Relaxed structures: In5Sn3

The amount of Pb in In5Sn3 was varied, by putting it in place of one Sn atom (site 1 of 2) in cells of 32 and 16 atoms. In each cell the atoms and the lattice relaxed.

In5Sn3 (P4/mmm), relaxed in HSE06 (doubtful: the k-mesh, or the interpolation on it, may be too coarse):
{"group": "P4/mmm", "cell": {"a": 3.539, "c": 17.115}, "sites": [["In", "1a", 0, 0, 0], ["In", "2g", 0, 0, 0.2487], ["In", "2h", 0.5, 0.5, 0.3765], ["Sn", "1b", 0, 0, 0.5], ["Sn", "2h", 0.5, 0.5, 0.1242]]}

In5Sn3 (P4/mmm), relaxed in HISS (doubtful: the k-mesh, or the interpolation on it, may be too coarse):
{"group": "P4/mmm", "cell": {"a": 3.528, "c": 17.002}, "sites": [["In", "1a", 0, 0, 0], ["In", "2g", 0, 0, 0.2488], ["In", "2h", 0.5, 0.5, 0.3763], ["Sn", "1b", 0, 0, 0.5], ["Sn", "2h", 0.5, 0.5, 0.1242]]}

Pb substituting for Sn (site 1 of 2) in In5Sn3 (P4/mmm), 8.33% Pb, relaxed in r2SCAN (doubtful: the cells may differ in a second way, such as a distortion that only some of them made, so their differences needn't come from the stated change):
{"group": "I4/mmm", "cell": {"a": 7.001, "c": 35.163}, "sites": [["In", "4d", 0, 0.5, 0.25], ["In", "4e", 0, 0, 0.1199], ["In", "4e", 0, 0, 0.2568], ["In", "4e", 0, 0, 0.3688], ["In", "8g", 0, 0.5, 0.1258], ["In", "16m", 0.2403, 0.2403, 0.4369], ["Pb", "2a", 0, 0, 0], ["Sn", "2b", 0, 0, 0.5], ["Sn", "4c", 0, 0.5, 0], ["Sn", "16m", 0.2338, 0.2338, 0.1875]]}

Pb substituting for Sn (site 1 of 2) in In5Sn3 (P4/mmm), 8.33% Pb, relaxed in PBEsol (doubtful: the cells may differ in a second way, such as a distortion that only some of them made, so their differences needn't come from the stated change):
{"group": "I4/mmm", "cell": {"a": 6.946, "c": 34.573}, "sites": [["In", "4d", 0, 0.5, 0.25], ["In", "4e", 0, 0, 0.1227], ["In", "4e", 0, 0, 0.2531], ["In", "4e", 0, 0, 0.3713], ["In", "8g", 0, 0.5, 0.1258], ["In", "16m", 0.2439, 0.2439, 0.4367], ["Pb", "2a", 0, 0, 0], ["Sn", "2b", 0, 0, 0.5], ["Sn", "4c", 0, 0.5, 0], ["Sn", "16m", 0.2426, 0.2426, 0.1877]]}

Pb substituting for Sn (site 1 of 2) in In5Sn3 (P4/mmm), 16.7% Pb, relaxed in r2SCAN:
{"group": "I4/mmm", "cell": {"a": 4.834, "c": 37.032}, "sites": [["In", "4e", 0, 0, 0.1256], ["In", "4e", 0, 0, 0.25], ["In", "4e", 0, 0, 0.3742], ["In", "8g", 0, 0.5, 0.0642], ["Pb", "2a", 0, 0, 0], ["Sn", "2b", 0, 0, 0.5], ["Sn", "8g", 0, 0.5, 0.1873]]}

Pb substituting for Sn (site 1 of 2) in In5Sn3 (P4/mmm), 16.7% Pb, relaxed in PBEsol:
{"group": "I4/mmm", "cell": {"a": 4.775, "c": 36.819}, "sites": [["In", "4e", 0, 0, 0.1254], ["In", "4e", 0, 0, 0.25], ["In", "4e", 0, 0, 0.3745], ["In", "8g", 0, 0.5, 0.0641], ["Pb", "2a", 0, 0, 0], ["Sn", "2b", 0, 0, 0.5], ["Sn", "8g", 0, 0.5, 0.1874]]}

Pb substituting for Sn (site 1 of 2) in In5Sn3 (P4/mmm), 16.7% Pb, relaxed in HSE06:
{"group": "I4/mmm", "cell": {"a": 4.837, "c": 37.247}, "sites": [["In", "4e", 0, 0, 0.1258], ["In", "4e", 0, 0, 0.25], ["In", "4e", 0, 0, 0.3741], ["In", "8g", 0, 0.5, 0.0639], ["Pb", "2a", 0, 0, 0], ["Sn", "2b", 0, 0, 0.5], ["Sn", "8g", 0, 0.5, 0.1875]]}

Pb substituting for Sn (site 1 of 2) in In5Sn3 (P4/mmm), 16.7% Pb, relaxed in HISS:
{"group": "I4/mmm", "cell": {"a": 4.821, "c": 37.054}, "sites": [["In", "4e", 0, 0, 0.1257], ["In", "4e", 0, 0, 0.25], ["In", "4e", 0, 0, 0.3742], ["In", "8g", 0, 0.5, 0.064], ["Pb", "2a", 0, 0, 0], ["Sn", "2b", 0, 0, 0.5], ["Sn", "8g", 0, 0.5, 0.1874]]}
